Crystal record: Mg3LuSc2 (P-3m1)

Mg3LuSc2 was modelled from MgLu (Pm-3m) by replacing 66.7% of the Lu by Sc in an ordered pattern.

How was it computed?
We optimised the atoms and lattice with plane-wave PBEsol in VASP, keeping the symmetry. For comparison we relaxed it with the machine-learned potential PET-OMAD-S.

Computing times, on virtual CPUs of a shared Intel Xeon server
Method | k-points | One run
PBEsol (VASP) | 8×8×6 | 1.7 min on 1 CPU
LAK (VASP) | 8×8×6 | 8.1 min on 1 CPU
PET-OMAD-S | n/a | under 1 s on 1 CPU
One run is the wall time to compute the 6-atom cell from scratch, at fixed geometry with those k-points, plus any analysis of its bands, orbitals and charges, which differs between methods.

The thermal expansion is from quasi-harmonic theory to first order, for the perfect crystal. Against 85 measured crystals, PBEsol's mean coefficient was typically 8% off in insulators and 12% in metals, mostly too low, and one time in ten a quarter off or more. The phonons were computed in supercells, with k-meshes of their own and a smearing of 0.3 eV. The learned potential's expansion is only a rough guide: typically 10% off PBEsol's, and at times a third or more. A metal's electrons add a small part, which the learned potential leaves out. The heat capacity is that of harmonic phonons and any free electrons at the static lattice, with the work of expansion. Against 97 measured crystals, PBEsol's heat capacity was typically 1.5% off, and one time in ten 5% or more.

What does the calculation predict?
Property | Method and value
Formation energy (eV/atom) | PBEsol gives −0.024, PET-OMAD-S gives −0.006
Volume per atom (Å³) | PBEsol gives 23.38, PET-OMAD-S gives 23.36
Mean linear thermal expansion coefficient at 300 K (10⁻⁶/K) | PBEsol gives 14.1, PET-OMAD-S gives 15.3
Heat capacity at constant pressure at 300 K (J/(K·mol of atoms)) | PBEsol gives 24.6, PET-OMAD-S gives 24.0

It has no band gap in PBEsol, and the states at the Fermi level are mainly Sc d.

What is known of its stability?
At 0 K, PBEsol finds no imaginary vibration at the zone centre. Its PBEsol energy of mixing from MgLu and MgSc in the Pm-3m structure is +6 meV/atom.

Where are the atoms?
The crystal is trigonal (P-3m1). Its primitive cell in POSCAR format:
Mg3LuSc2
1.0
0 -3.5989 -3.5989
-3.5989 0 -3.5989
3.61 3.61 -3.61
Mg Sc Lu
3 2 1
Direct
0 0 0
0.3333 0.3333 0.3278
0.6667 0.6667 0.6722
0.6667 0.6667 0.1661
0.3333 0.3333 0.8339
0 0 0.5